Relaxed structures: FeIr7

Hydrostatic pressure was applied to FeIr7. The atoms and the lattice relaxed at each pressure.

FeIr7 (Fm-3m), spin-polarized, not the ground state, relaxed in AM05 (VASP):
{"group": "Fm-3m", "cell": {"a": 7.601}, "sites": [["Fe", "4a", 0, 0, 0], ["Ir", "4b", 0, 0, 0.5], ["Ir", "24d", 0, 0.25, 0.25]]}

FeIr7 (Fm-3m), spin-polarized, not the ground state, relaxed in BEEF-vdW (VASP):
{"group": "Fm-3m", "cell": {"a": 7.732}, "sites": [["Fe", "4a", 0, 0, 0], ["Ir", "4b", 0, 0, 0.5], ["Ir", "24d", 0, 0.25, 0.25]]}

FeIr7 (Fm-3m), spin-polarized, not the ground state, relaxed in HISS (our DFT code):
{"group": "Fm-3m", "cell": {"a": 7.612}, "sites": [["Fe", "4a", 0, 0, 0], ["Ir", "4b", 0, 0, 0.5], ["Ir", "24d", 0, 0.25, 0.25]]}

FeIr7 (Fm-3m), at 5 GPa, spin-polarized, not the ground state, relaxed in r2SCAN (our DFT code):
{"group": "Fm-3m", "cell": {"a": 7.628}, "sites": [["Fe", "4a", 0, 0, 0], ["Ir", "4b", 0, 0, 0.5], ["Ir", "24d", 0, 0.25, 0.25]]}

FeIr7 (Fm-3m), at 5 GPa, spin-polarized, not the ground state, relaxed in PBEsol (our DFT code):
{"group": "Fm-3m", "cell": {"a": 7.577}, "sites": [["Fe", "4a", 0, 0, 0], ["Ir", "4b", 0, 0, 0.5], ["Ir", "24d", 0, 0.25, 0.25]]}

FeIr7 (Fm-3m), at 5 GPa, spin-polarized, not the ground state, relaxed in AM05 (VASP):
{"group": "Fm-3m", "cell": {"a": 7.565}, "sites": [["Fe", "4a", 0, 0, 0], ["Ir", "4b", 0, 0, 0.5], ["Ir", "24d", 0, 0.25, 0.25]]}

FeIr7 (Fm-3m), at 5 GPa, spin-polarized, not the ground state, relaxed in BEEF-vdW (VASP):
{"group": "Fm-3m", "cell": {"a": 7.69}, "sites": [["Fe", "4a", 0, 0, 0], ["Ir", "4b", 0, 0, 0.5], ["Ir", "24d", 0, 0.25, 0.25]]}

FeIr7 (Fm-3m), at 5 GPa, spin-polarized, not the ground state, relaxed in HISS (our DFT code):
{"group": "Fm-3m", "cell": {"a": 7.58}, "sites": [["Fe", "4a", 0, 0, 0], ["Ir", "4b", 0, 0, 0.5], ["Ir", "24d", 0, 0.25, 0.25]]}

FeIr7 (Fm-3m), at 5 GPa, spin-polarized, not the ground state, relaxed in HSE06 (our DFT code):
{"group": "Fm-3m", "cell": {"a": 7.604}, "sites": [["Fe", "4a", 0, 0, 0], ["Ir", "4b", 0, 0, 0.5], ["Ir", "24d", 0, 0.25, 0.25]]}

FeIr7 (Fm-3m), at 10 GPa, spin-polarized, not the ground state, relaxed in r2SCAN (our DFT code):
{"group": "Fm-3m", "cell": {"a": 7.595}, "sites": [["Fe", "4a", 0, 0, 0], ["Ir", "4b", 0, 0, 0.5], ["Ir", "24d", 0, 0.25, 0.25]]}

FeIr7 (Fm-3m), at 10 GPa, spin-polarized, not the ground state, relaxed in PBEsol (our DFT code):
{"group": "Fm-3m", "cell": {"a": 7.542}, "sites": [["Fe", "4a", 0, 0, 0], ["Ir", "4b", 0, 0, 0.5], ["Ir", "24d", 0, 0.25, 0.25]]}

FeIr7 (Fm-3m), at 10 GPa, spin-polarized, not the ground state, relaxed in AM05 (VASP):
{"group": "Fm-3m", "cell": {"a": 7.53}, "sites": [["Fe", "4a", 0, 0, 0], ["Ir", "4b", 0, 0, 0.5], ["Ir", "24d", 0, 0.25, 0.25]]}

FeIr7 (Fm-3m), at 10 GPa, spin-polarized, not the ground state, relaxed in BEEF-vdW (VASP):
{"group": "Fm-3m", "cell": {"a": 7.651}, "sites": [["Fe", "4a", 0, 0, 0], ["Ir", "4b", 0, 0, 0.5], ["Ir", "24d", 0, 0.25, 0.25]]}

FeIr7 (Fm-3m), at 10 GPa, spin-polarized, not the ground state, relaxed in HISS (our DFT code):
{"group": "Fm-3m", "cell": {"a": 7.549}, "sites": [["Fe", "4a", 0, 0, 0], ["Ir", "4b", 0, 0, 0.5], ["Ir", "24d", 0, 0.25, 0.25]]}

FeIr7 (Fm-3m), at 10 GPa, spin-polarized, not the ground state, relaxed in HSE06 (our DFT code):
{"group": "Fm-3m", "cell": {"a": 7.572}, "sites": [["Fe", "4a", 0, 0, 0], ["Ir", "4b", 0, 0, 0.5], ["Ir", "24d", 0, 0.25, 0.25]]}

FeIr7 (Fm-3m), at 15 GPa, spin-polarized, not the ground state, relaxed in r2SCAN (our DFT code):
{"group": "Fm-3m", "cell": {"a": 7.563}, "sites": [["Fe", "4a", 0, 0, 0], ["Ir", "4b", 0, 0, 0.5], ["Ir", "24d", 0, 0.25, 0.25]]}

FeIr7 (Fm-3m), at 15 GPa, spin-polarized, not the ground state, relaxed in PBEsol (our DFT code):
{"group": "Fm-3m", "cell": {"a": 7.495}, "sites": [["Fe", "4a", 0, 0, 0], ["Ir", "4b", 0, 0, 0.5], ["Ir", "24d", 0, 0.25, 0.25]]}

FeIr7 (Fm-3m), at 15 GPa, spin-polarized, not the ground state, relaxed in AM05 (VASP):
{"group": "Fm-3m", "cell": {"a": 7.483}, "sites": [["Fe", "4a", 0, 0, 0], ["Ir", "4b", 0, 0, 0.5], ["Ir", "24d", 0, 0.25, 0.25]]}

FeIr7 (Fm-3m), at 15 GPa, spin-polarized, not the ground state, relaxed in BEEF-vdW (VASP):
{"group": "Fm-3m", "cell": {"a": 7.615}, "sites": [["Fe", "4a", 0, 0, 0], ["Ir", "4b", 0, 0, 0.5], ["Ir", "24d", 0, 0.25, 0.25]]}

FeIr7 (Fm-3m), at 15 GPa, spin-polarized, not the ground state, relaxed in HISS (our DFT code):
{"group": "Fm-3m", "cell": {"a": 7.52}, "sites": [["Fe", "4a", 0, 0, 0], ["Ir", "4b", 0, 0, 0.5], ["Ir", "24d", 0, 0.25, 0.25]]}

FeIr7 (Fm-3m), at 15 GPa, spin-polarized, not the ground state, relaxed in HSE06 (our DFT code):
{"group": "Fm-3m", "cell": {"a": 7.542}, "sites": [["Fe", "4a", 0, 0, 0], ["Ir", "4b", 0, 0, 0.5], ["Ir", "24d", 0, 0.25, 0.25]]}

FeIr7 (Fm-3m), at 20 GPa, spin-polarized, not the ground state, relaxed in r2SCAN (our DFT code):
{"group": "Fm-3m", "cell": {"a": 7.534}, "sites": [["Fe", "4a", 0, 0, 0], ["Ir", "4b", 0, 0, 0.5], ["Ir", "24d", 0, 0.25, 0.25]]}

FeIr7 (Fm-3m), at 20 GPa, spin-polarized, not the ground state, relaxed in PBEsol (our DFT code):
{"group": "Fm-3m", "cell": {"a": 7.466}, "sites": [["Fe", "4a", 0, 0, 0], ["Ir", "4b", 0, 0, 0.5], ["Ir", "24d", 0, 0.25, 0.25]]}

FeIr7 (Fm-3m), at 20 GPa, spin-polarized, not the ground state, relaxed in AM05 (VASP):
{"group": "Fm-3m", "cell": {"a": 7.455}, "sites": [["Fe", "4a", 0, 0, 0], ["Ir", "4b", 0, 0, 0.5], ["Ir", "24d", 0, 0.25, 0.25]]}

FeIr7 (Fm-3m), at 20 GPa, spin-polarized, not the ground state, relaxed in BEEF-vdW (VASP):
{"group": "Fm-3m", "cell": {"a": 7.581}, "sites": [["Fe", "4a", 0, 0, 0], ["Ir", "4b", 0, 0, 0.5], ["Ir", "24d", 0, 0.25, 0.25]]}

FeIr7 (Fm-3m), at 20 GPa, spin-polarized, not the ground state, relaxed in HISS (our DFT code):
{"group": "Fm-3m", "cell": {"a": 7.493}, "sites": [["Fe", "4a", 0, 0, 0], ["Ir", "4b", 0, 0, 0.5], ["Ir", "24d", 0, 0.25, 0.25]]}

FeIr7 (Fm-3m), at 20 GPa, spin-polarized, not the ground state, relaxed in HSE06 (our DFT code):
{"group": "Fm-3m", "cell": {"a": 7.513}, "sites": [["Fe", "4a", 0, 0, 0], ["Ir", "4b", 0, 0, 0.5], ["Ir", "24d", 0, 0.25, 0.25]]}
